Relaxed structures: LiNbS3

In LiNbS3, every Li atom was replaced by Na, Cu or Ag. Each began in the structure of LiNbS3, and the atoms and the lattice relaxed within its symmetry.

LiNbS3 (R3c), unstable to distortion according to a learned potential, relaxed in PBEsol:
{"group": "R3c", "cell": {"a": 6.237, "c": 16.643}, "sites": [["Li", "6a", 0, 0, 0.1943], ["Nb", "6a", 0, 0, 0.4966], ["S", "18b", 0.0028, 0.3615, 0.2602]]}
